Crystal record: Ge2PNO (P21)

Ge2PNO was derived from Si2N2O (Cmc21) by replacing Si by Ge, then replacing 50% of the N by P in an ordered pattern.

Method
Structure relaxed by PBEsol in the program Quantum ESPRESSO. Also run on that structure: the hybrid HSE06 (VASP). Relaxed separately: the machine-learned potential SevenNet-l3i5 and PBE+D3(BJ) (VASP).

Computing times, on virtual CPUs of a shared server
Method | k-points | One run
PBEsol (Quantum ESPRESSO) | 6×6×5 | 2.7 min on 6 CPUs
PBE+D3(BJ) (VASP) | 6×6×5 | not given
HSE06 (VASP) | 3×3×3 | not given
SevenNet-l3i5 | n/a | 1.2 s on 1 CPU
One run is the wall time to compute the 10-atom cell from scratch, at fixed geometry with those k-points, plus any analysis of its bands, orbitals and charges, which differs between methods.

The formation energy's elemental references include orthorhombic P. In PBEsol, the valence edge lies off the points of symmetry and was only roughly located, which at times puts the hole mass 10% or more off.

Properties
Property | Method and value
Band gap (eV) | PBEsol gives 2.30, HSE06 gives 3.49, PBE+D3(BJ) gives 2.23
Formation energy (eV/atom) | PBEsol gives −0.438, SevenNet-l3i5 gives −0.396, PBE+D3(BJ) gives −0.370
Volume per atom (Å³) | PBEsol gives 16.22, SevenNet-l3i5 gives 16.94, PBE+D3(BJ) gives 16.27
Bulk modulus (GPa) | SevenNet-l3i5 gives 37
Harmonic-mean electron mass (m_e) | PBEsol gives 0.288, PBE+D3(BJ) gives 0.278
Harmonic-mean hole mass (m_e) | PBEsol gives 1.67

In PBEsol the gap is indirect. TASK in the program GPAW has no result, as it didn't converge within the allowed steps.

Stability
At 0 K, SevenNet-l3i5 finds no imaginary vibration in a supercell of 80 atoms.

Structure
The crystal is monoclinic, P21 (No. 4), with a = 5.347 Å, b = 5.515 Å, c = 6.094 Å, β = 115.5°. Its sites are P 2a (0.053, 0.161, 0.352); N 2a (0.667, 0.628, 0.039); O 2a (0.273, 0.669, 0.223); Ge 2a (0.007, 0.249, 0.706), 2a (0.662, 0.287, 0.025).